Relaxed structures: HfPtSi

One point defect at a time was put into HfPtSi: Si vacancy; Pt vacancy; Si interstitial. The perfect cell has 24 atoms. Its lattice was held, and the atoms relaxed.

A neutral Si vacancy in HfPtSi (F-43m), 24-atom cell, relaxed in PBE (VASP):
{"group": "F-43m", "cell": {"a": 12.193}, "sites": [["Hf", "4a", 0, 0, 0], ["Hf", "4b", 0, 0, 0.5], ["Hf", "24g", 0.0011, 0.25, 0.25], ["Pt", "16e", 0.1215, 0.1215, 0.1215], ["Pt", "16e", 0.1254, 0.1254, 0.6254], ["Si", "4d", 0.25, 0.25, 0.75], ["Si", "24f", 0, 0, 0.2526]]}

A neutral Pt vacancy in HfPtSi (F-43m), 24-atom cell, relaxed in PBE (VASP):
{"group": "F-43m", "cell": {"a": 12.193}, "sites": [["Hf", "16e", 0.1119, 0.1119, 0.8881], ["Hf", "16e", 0.124, 0.124, 0.376], ["Pt", "4b", 0, 0, 0.5], ["Pt", "24g", 0.0037, 0.25, 0.75], ["Si", "16e", 0.1264, 0.1264, 0.1264], ["Si", "16e", 0.1271, 0.1271, 0.6271]]}

A neutral Si interstitial in HfPtSi (F-43m), 24-atom cell, relaxed in PBE (VASP):
25
Lattice="-4.3107 -6.0963 4.3107 4.3107 -6.0963 4.3107 0 0 8.6214" pbc="T T T"
Pt -0.002 -1.527 2.17
Pt 2.171 -4.57 4.328
Si 0.005 -2.988 4.297
Hf 0.034 -6.153 4.384
Pt -2.127 -4.574 4.365
Pt 0.067 -7.797 6.481
Si -2.174 -6.287 6.481
Si 2.18 -6.136 6.481
Si -0.485 -4.497 6.481
Hf 2.071 -3.049 6.481
Pt 0.017 -1.383 6.481
Hf 0.003 -12.147 8.649
Hf 0.034 -6.153 8.578
Pt -2.127 -4.574 8.597
Pt 2.171 -4.57 8.634
Si 0.01 -9.172 8.653
Si 0.005 -2.988 8.664
Hf 2.036 -8.871 10.792
Pt -0.186 -7.543 10.792
Si -2.165 -6.057 10.792
Si 2.144 -6.008 10.792
Hf -2.111 -3.127 10.792
Hf 2.171 -3.089 10.792
Hf 0.003 -12.147 12.934
Si 0.01 -9.172 12.931
